Computed properties of RbRhS2 (R-3m)

This crystal was derived from RbRhO2 (R-3m) by replacing O by S.

How was it computed?
We optimised the atoms and lattice with plane-wave r2SCAN in VASP, keeping the symmetry. We then ran the hybrid HSE06 (VASP) on the result.

Computing times, on virtual CPUs of a shared Intel Xeon server
Method | k-points | One run
r2SCAN (VASP) | 10×10×10 | not given
M11-L (VASP) | 10×10×10 | not given
HSE06 (VASP) | 5×5×5 | not given
PBEsol+DMFT (w2dynamics) | 12×12×12 | 7 min on 8 CPUs
One run is the wall time to compute the 4-atom cell from scratch, at fixed geometry with those k-points, plus any analysis of its bands, orbitals and charges, which differs between methods. DMFT's k-points and times are for primitive cells, which can have fewer atoms, and one run covers its bands and all the iterations of its loop.

The formation energy's elemental references include the S8 molecule. A mobility here is the drift mobility that phonons alone allow, with no impurities, defects or alloy disorder; a Hall mobility can be 0.6 to 2 times that. It is from the Boltzmann equation at the r2SCAN geometry, with bands fitted to a separate HSE06 run and spin–orbit coupling added. The phonons and couplings are PBEsol's, as the program for them takes no meta-GGA. The phonons are adjusted to match the speeds of sound and zone-centre vibrations of r2SCAN (VASP), and PBEsol's permittivity is lowered by a rule tuned to measured ones. In tests with r2SCAN the mobility was 0.7 to 1.2 times the highest measured one for the purest crystals (Si, Ge, GaAs and InP). Across 33 crystals this ratio was typically 1.3, as it was with PBEsol, and between 0.8 and 5 in four cases out of five. A change of under about 10% can be numerical.

Where are the atoms?
The crystal is trigonal (R-3m). Its primitive cell in JSON:
{"lattice_angstrom": [[-1.8536, 3.2106, 0.0], [1.8536, 3.2106, 0.0], [-1.8536, -1.0702, -7.088]], "species": ["S", "S", "Rb", "Rh"], "fractional": [[0.2199, 0.5601, 0.3402], [0.7801, 0.4399, 0.6598], [0.0, 0.0, 0.0], [0.5, 0.0, 0.5]]}

What is known of its stability?
At 0 K, r2SCAN finds no imaginary vibration at the zone centre.

What does the calculation predict?
Method | Band gap (eV) | Formation energy (eV/atom) | Volume per atom (Å³) | Electron mobility at 300 K (mean over directions), in cm²/(V s)
r2SCAN | 1.27 | −0.910 | 21.09 | 127
HSE06 | 2.20 | n/a | n/a | n/a

In r2SCAN the gap is indirect; the valence edge is mainly Rh d and S p; the conduction edge is mainly Rh d. The machine-learned potential SevenNet-0 disagrees on the formation energy, giving −0.674 eV/atom. Dynamical mean-field theory (PBEsol+DMFT in w2dynamics; U = 4.5 eV and J = 0.67 eV on Rh d; a static U of 3 eV on S p) describes the paramagnet at 600 K. Such results depend on U and J, and a gap is typically 0.6 eV off. The paramagnet is an insulator, whose states are 49% Rh d just below the gap and 47% just above. It has a gap of about 1.3 eV and no large unscreened d moment.